Relaxed structures: TiNiGe

A uniaxial stress strained TiNiGe along [010]. Positive strain is tensile. The atoms and the rest of the lattice relaxed, so that the only stress is the imposed one.

TiNiGe (Pnma), relaxed in vdW-DF2 (VASP):
{"group": "Pnma", "cell": {"a": 6.402, "b": 3.837, "c": 7.317}, "sites": [["Ge", "4c", 0.2492, 0.75, 0.6185], ["Ni", "4c", 0.1367, 0.25, 0.4387], ["Ti", "4c", 0.0272, 0.25, 0.8086]]}

TiNiGe (Pnma), -2% uniaxial strain along [010], relaxed in r2SCAN (our DFT code):
{"group": "Pnma", "cell": {"a": 6.27, "b": 3.65, "c": 7.139}, "sites": [["Ge", "4c", 0.2426, 0.75, 0.6215], ["Ni", "4c", 0.1362, 0.25, 0.4384], ["Ti", "4c", 0.0267, 0.25, 0.8148]]}

TiNiGe (Pnma), -2% uniaxial strain along [010], relaxed in PBEsol (our DFT code):
{"group": "Pnma", "cell": {"a": 6.224, "b": 3.633, "c": 7.116}, "sites": [["Ge", "4c", 0.2426, 0.75, 0.6223], ["Ni", "4c", 0.1371, 0.25, 0.4391], ["Ti", "4c", 0.0276, 0.25, 0.8155]]}

TiNiGe (Pnma), -1% uniaxial strain along [010], relaxed in r2SCAN (our DFT code):
{"group": "Pnma", "cell": {"a": 6.249, "b": 3.687, "c": 7.115}, "sites": [["Ge", "4c", 0.2426, 0.75, 0.6209], ["Ni", "4c", 0.1368, 0.25, 0.4393], ["Ti", "4c", 0.0256, 0.25, 0.8136]]}

TiNiGe (Pnma), -1% uniaxial strain along [010], relaxed in PBEsol (our DFT code):
{"group": "Pnma", "cell": {"a": 6.199, "b": 3.67, "c": 7.094}, "sites": [["Ge", "4c", 0.2428, 0.75, 0.6217], ["Ni", "4c", 0.1379, 0.25, 0.4398], ["Ti", "4c", 0.0265, 0.25, 0.8142]]}

TiNiGe (Pnma), +1% uniaxial strain along [010], relaxed in r2SCAN (our DFT code):
{"group": "Pnma", "cell": {"a": 6.208, "b": 3.762, "c": 7.069}, "sites": [["Ge", "4c", 0.2428, 0.75, 0.6198], ["Ni", "4c", 0.138, 0.25, 0.4408], ["Ti", "4c", 0.0235, 0.25, 0.8112]]}

TiNiGe (Pnma), +1% uniaxial strain along [010], relaxed in PBEsol (our DFT code):
{"group": "Pnma", "cell": {"a": 6.155, "b": 3.744, "c": 7.051}, "sites": [["Ge", "4c", 0.2429, 0.75, 0.6209], ["Ni", "4c", 0.1395, 0.25, 0.4416], ["Ti", "4c", 0.0246, 0.25, 0.812]]}

TiNiGe (Pnma), +2% uniaxial strain along [010], relaxed in r2SCAN (our DFT code):
{"group": "Pnma", "cell": {"a": 6.189, "b": 3.799, "c": 7.048}, "sites": [["Ge", "4c", 0.2428, 0.75, 0.6192], ["Ni", "4c", 0.1387, 0.25, 0.4414], ["Ti", "4c", 0.0224, 0.25, 0.81]]}

TiNiGe (Pnma), +2% uniaxial strain along [010], relaxed in PBEsol (our DFT code):
{"group": "Pnma", "cell": {"a": 6.134, "b": 3.782, "c": 7.03}, "sites": [["Ge", "4c", 0.2429, 0.75, 0.6205], ["Ni", "4c", 0.1403, 0.25, 0.4424], ["Ti", "4c", 0.0236, 0.25, 0.8109]]}

TiNiGe (Pnma), +2% uniaxial strain along [010], relaxed in vdW-DF2 (VASP):
{"group": "Pnma", "cell": {"a": 6.359, "b": 3.914, "c": 7.273}, "sites": [["Ge", "4c", 0.2493, 0.75, 0.6173], ["Ni", "4c", 0.1381, 0.25, 0.4401], ["Ti", "4c", 0.0249, 0.25, 0.8062]]}

TiNiGe (Pnma), +2% uniaxial strain along [010], other dimensions held, relaxed in r2SCAN (our DFT code):
{"group": "Pnma", "cell": {"a": 6.228, "b": 3.799, "c": 7.092}, "sites": [["Ge", "4c", 0.2428, 0.75, 0.6193], ["Ni", "4c", 0.138, 0.25, 0.441], ["Ti", "4c", 0.0228, 0.25, 0.8103]]}

TiNiGe (Pnma), +2% uniaxial strain along [010], other dimensions held, relaxed in PBEsol (our DFT code):
{"group": "Pnma", "cell": {"a": 6.176, "b": 3.782, "c": 7.072}, "sites": [["Ge", "4c", 0.2427, 0.75, 0.6205], ["Ni", "4c", 0.1396, 0.25, 0.442], ["Ti", "4c", 0.0238, 0.25, 0.8112]]}
